Relaxed structures: In2AlN3

The amount of C in In2AlN3 was varied, by putting it in place of one N atom (site 1 of 6) in cells of 36 and 12 atoms. In each cell the atoms and the lattice relaxed.

C substituting for N (site 1 of 6) in In2AlN3 (P3m1), 5.56% C, spin-polarized, relaxed in PBE (GPAW):
{"group": "P31m", "cell": {"a": 5.947, "c": 16.752}, "sites": [["Al", "3c", 0, 0.6577, 0.3293], ["Al", "3c", 0, 0.6661, 0.0072], ["C", "1a", 0, 0, 0.301], ["In", "1a", 0, 0, 0.1659], ["In", "1a", 0, 0, 0.4875], ["In", "1a", 0, 0, 0.8447], ["In", "2b", "1/3", "2/3", 0.169], ["In", "2b", "1/3", "2/3", 0.4907], ["In", "2b", "1/3", "2/3", 0.8441], ["In", "3c", 0, 0.6681, 0.6669], ["N", "1a", 0, 0, 0.6181], ["N", "1a", 0, 0, 0.9763], ["N", "2b", "1/3", "2/3", 0.2994], ["N", "2b", "1/3", "2/3", 0.6202], ["N", "2b", "1/3", "2/3", 0.9758], ["N", "3c", 0, 0.6638, 0.4432], ["N", "3c", 0, 0.6646, 0.1196], ["N", "3c", 0, 0.6671, 0.7965]]}

C substituting for N (site 1 of 6) in In2AlN3 (P3m1), 16.7% C, spin-polarized, relaxed in PBE (GPAW):
12
Lattice="3.4305 0 0 -1.7152 -2.9709 0 0 0 -17.0355" pbc="T T T"
Al 1.715 -0.99 -16.961
N 1.715 -0.99 -15.088
In 0 -1.981 -14.202
C 0 -1.981 -11.999
Al 1.715 -0.99 -11.311
N 1.715 -0.99 -9.415
In 0 -1.981 -8.62
N 0 -1.981 -6.452
In 1.715 -0.99 -5.642
N 1.715 -0.99 -3.482
In 0 -1.981 -2.659
N 0 -1.981 -0.47
